Relaxed structures: BeAg2GeSe4

The Ge and Ag atoms of BeAg2GeSe4 were arranged in different patterns on the sites that they share. All patterns used one cell of 16 atoms with 6 of these sites, and the atoms and the lattice relaxed.

BeAg2GeSe4 (C2), relaxed in r2SCAN (VASP):
{"group": "C2", "cell": {"a": 8.389, "b": 10.46, "c": 5.932, "beta": 135.0}, "sites": [["Ag", "2a", 0, 0.0001, 0], ["Ag", "2b", 0, 0.7502, 0.5], ["Be", "2a", 0, 0.4999, 0], ["Ge", "2b", 0, 0.2499, 0.5], ["Se", "4c", 0.2027, 0.3817, 0.9612], ["Se", "4c", 0.2413, 0.6183, 0.4441]]}

BeAg2GeSe4 (C2), relaxed in PBEsol (VASP):
{"group": "C2", "cell": {"a": 8.247, "b": 10.551, "c": 5.832, "beta": 135.0}, "sites": [["Ag", "2a", 0, 0, 0], ["Ag", "2b", 0, 0.25, 0.5], ["Be", "2a", 0, 0.5, 0], ["Ge", "2b", 0, 0.75, 0.5], ["Se", "4c", 0.2087, 0.6174, 0.9697], ["Se", "4c", 0.2391, 0.3826, 0.4479]]}

BeAg2GeSe4 (Fmm2), relaxed in r2SCAN (VASP):
{"group": "Fmm2", "cell": {"a": 7.612, "b": 7.612, "c": 12.729}, "sites": [["Ag", "8b", 0.25, 0.25, 0.25], ["Be", "4a", 0, 0, 0.5], ["Ge", "4a", 0, 0, 0], ["Se", "8c", 0, 0.2402, 0.3934], ["Se", "8d", 0.2401, 0, 0.6066]]}

BeAg2GeSe4 (Fmm2), relaxed in PBEsol (VASP):
{"group": "Fmm2", "cell": {"a": 7.602, "b": 7.605, "c": 12.455}, "sites": [["Ag", "8b", 0.25, 0.25, 0.25], ["Be", "4a", 0, 0, 0.4999], ["Ge", "4a", 0, 0, 0.0001], ["Se", "8c", 0, 0.2379, 0.391], ["Se", "8d", 0.2377, 0, 0.609]]}

BeAg2GeSe4 (Aem2), relaxed in PBEsol (VASP):
{"group": "Aem2", "cell": {"a": 8.137, "b": 8.211, "c": 10.894}, "sites": [["Ag", "4b", 0.5, 0, 0.0113], ["Ag", "4c", 0.2575, 0.25, 0.7537], ["Be", "4c", 0.2369, 0.25, 0.2483], ["Ge", "4a", 0, 0, 0.4869], ["Se", "4c", 0.0144, 0.25, 0.1207], ["Se", "4c", 0.463, 0.25, 0.1478], ["Se", "8d", 0.243, 0.0264, 0.3657]]}
